Crystal record: C8H6CrS4 (P-1)

C8H6CrS4 was modelled from C8H6CrO4 (P-1) by replacing O by S.

The geometry is from r2SCAN+rVV10 (our DFT code, 500 eV cutoff) under symmetry constraints. Single-point runs followed with G0W0@r2SCAN (VASP).

Computing times, on virtual CPUs of a shared AMD EPYC server
Method | k-points | One run
r2SCAN+rVV10 (our DFT code) | 4×4×2 | 61 s on 2 CPUs
r2SCAN+rVV10 (VASP) | 4×4×2 | not given
r2SCAN (our DFT code) | 4×4×2 | 61 s on 4 CPUs
TASK (GPAW) | 4×4×2 | not given
DD-RSH-CAM (VASP) | 2×2×1 | not given
HSE06 (our DFT code) | 3×3×2 | 1.7 min on 2 CPUs
G0W0@r2SCAN (VASP) | 3×2×1 | not given
One run is the wall time to compute the 38-atom cell from scratch, at fixed geometry with those k-points, plus any analysis of its bands, orbitals and charges, which differs between methods. One run of DD-RSH-CAM (VASP) leaves out the run for its permittivity. Semilocal runs correct the energies, forces and stresses of HSE06 (our DFT code) for a coarse k-mesh, and a single run's time leaves them out.

The G0W0@r2SCAN gap is rough, as its basis and k-mesh aren't fully converged. The properties listed below are for a state with no moment on Cr. The formation energy's elemental references include diamond-cubic C and the S8 molecule.

data_C8H6CrS4
_symmetry_space_group_name_H-M 'P-1'
_symmetry_Int_Tables_number 2
_cell_length_a 6.964
_cell_length_b 7.343
_cell_length_c 11.825
_cell_angle_alpha 84.24
_cell_angle_beta 81.58
_cell_angle_gamma 68.92
loop_
_atom_site_label
_atom_site_fract_x
_atom_site_fract_y
_atom_site_fract_z
H1 0.076 0.2761 0.1213
H2 0.4397 0.1983 0.0391
H3 0.449 0.0087 0.7256
H4 0.7223 0.0682 0.163
H5 0.243 0.0705 0.3469
H6 0.0212 0.7628 0.6722
C1 0.2302 0.5788 0.1365
C2 0.4539 0.2936 0.3827
C3 0.5324 0.4953 0.2178
C4 0.1389 0.5758 0.3336
C5 0.1949 0.2001 0.1765
C6 0.4074 0.1542 0.1281
C7 0.5656 0.0793 0.197
C8 0.14 0.1766 0.2925
S1 0.1478 0.7679 0.058
S2 0.7017 0.5907 0.1905
S3 0.5626 0.2414 0.4931
S4 0.027 0.2573 0.5971
Cr1 0.333 0.387 0.2475

At 0 K, rVV10 in our DFT code finds no imaginary vibration at the zone centre. In r2SCAN+rVV10 it is unstable against its elements.

Method | Band gap (eV) | Formation energy (eV/atom) | Volume per atom (Å³)
r2SCAN+rVV10 | 2.08 | 0.256 | 14.67
G0W0@r2SCAN | 3.14 | n/a | n/a

In r2SCAN+rVV10 the gap is indirect; the valence edge is mainly Cr d and S p; the conduction edge is mainly C p. Local-orbital LDA in the program CP2K disagrees on the volume per atom, giving 13.13 Å³. mBJ in the program VASP has no result, as it failed a test of convergence.